Monoclinic PbSnMgSe3 from first principles

PbSnMgSe3 was modelled from PbSnHgSe3 (P21/m) by replacing Hg by Mg.

HSE06: hybrid DFT (VASP), gave the structure
r2SCAN: meta-GGA DFT (VASP), relaxed for itself
SevenNet-0: machine-learned potential, relaxed for itself

Computing times, on virtual CPUs of a shared Intel Xeon server
Method | k-points | One run
HSE06 (VASP) | 2×4×2 | 7 min on 16 CPUs
r2SCAN (VASP) | 3×6×3 | 4.9 min on 4 CPUs
PBE0 (VASP) | 2×3×2 | 3.9 min on 8 CPUs
SevenNet-0 | n/a | under 1 s on 1 CPU
One run is the wall time to compute the 12-atom cell from scratch, at fixed geometry with those k-points, plus any analysis of its bands, orbitals and charges, which differs between methods. Semilocal runs correct the energies, forces and stresses of HSE06 (VASP) for a coarse k-mesh, and a single run's time leaves them out.

Spin-orbit coupling is left out of the properties listed below, though the crystal holds Pb. The HSE06 k-mesh is coarse, which can put its gap about 0.05 eV off.

The crystal is monoclinic (P21/m). Its primitive cell in extended XYZ format, in Å:
12
Lattice="8.9799 0 0.2988 0 4.2097 0 -0.9528 0 9.5129" pbc="T T T"
Se 0.278 3.157 8.245
Se 7.749 1.052 1.566
Se 4.677 3.157 8.448
Se 3.35 1.052 1.364
Se 6.779 3.157 5.267
Se 1.248 1.052 4.544
Sn 5.715 3.157 1.636
Sn 2.312 1.052 8.176
Mg 0.31 3.157 5.658
Mg 7.717 1.052 4.154
Pb 1.35 3.157 1.764
Pb 6.677 1.052 8.048

At 0 K, SevenNet-0 finds no imaginary vibration in a supercell of 24 atoms.

Property | HSE06 | r2SCAN | SevenNet-0
Band gap (eV) | 1.48 | 1.28 | n/a
Formation energy (eV/atom) | −0.737 | −0.774 | −0.691
Volume per atom (Å³) | 30.07 | 30.21 | 30.08
Bulk modulus (GPa) | n/a | n/a | 24
Harmonic-mean electron mass (m_e) | n/a | 0.293 | n/a
Harmonic-mean hole mass (m_e) | n/a | 0.40 | n/a

PBE0 typically makes a semiconductor's gap 0.5 eV too wide. The hybrid PBE0 in the program VASP disagrees on the band gap, giving 2.08 eV. SOGGA typically makes a semiconductor's gap 1.2 eV too narrow. SOGGA in the program VASP disagrees on the band gap, giving 0.71 eV.